Relaxed structures: WMoO6

In a sheet of WMoO6, every W atom was replaced by Cr or Te. Each began in the structure of WMoO6, and the atoms and the in-plane lattice relaxed within its symmetry.

A sheet of CrMoO6, unstable to distortion according to a learned potential, relaxed in LDA (VASP) (doubtful):
8
Lattice="3.6037 0 0 0 3.5818 0 0 0 19.2128" pbc="T T F"
O 0 1.791 6.627
Cr 0 1.791 8.179
O 1.802 1.791 8.46
O 0 0 8.593
O 0 1.791 10.518
O 1.802 0 10.701
Mo 0 0 11.103
O 0 0 12.773

A sheet of TeMoO6, unstable to distortion according to a learned potential, relaxed in LDA (VASP) (doubtful):
8
Lattice="3.7284 0 0 0 3.7336 0 0 0 19.3156" pbc="T T F"
O 0 1.867 6.41
Te 0 1.867 8.18
O 1.864 1.867 8.69
O 0 0 8.832
O 0 1.867 10.508
O 1.864 0 10.887
Mo 0 0 11.094
O 0 0 12.766

A sheet of TeMoO6, held on the lattice of WMoO6, relaxed in LDA (VASP) (doubtful):
8
Lattice="3.7386 0 0 0 3.7193 0 0 0 19.355" pbc="T T F"
O 0 1.86 6.419
Te 0 1.86 8.189
O 1.869 1.86 8.691
O 0 0 8.851
O 0 1.86 10.524
O 1.869 0 10.913
Mo 0 0 11.116
O 0 0 12.788
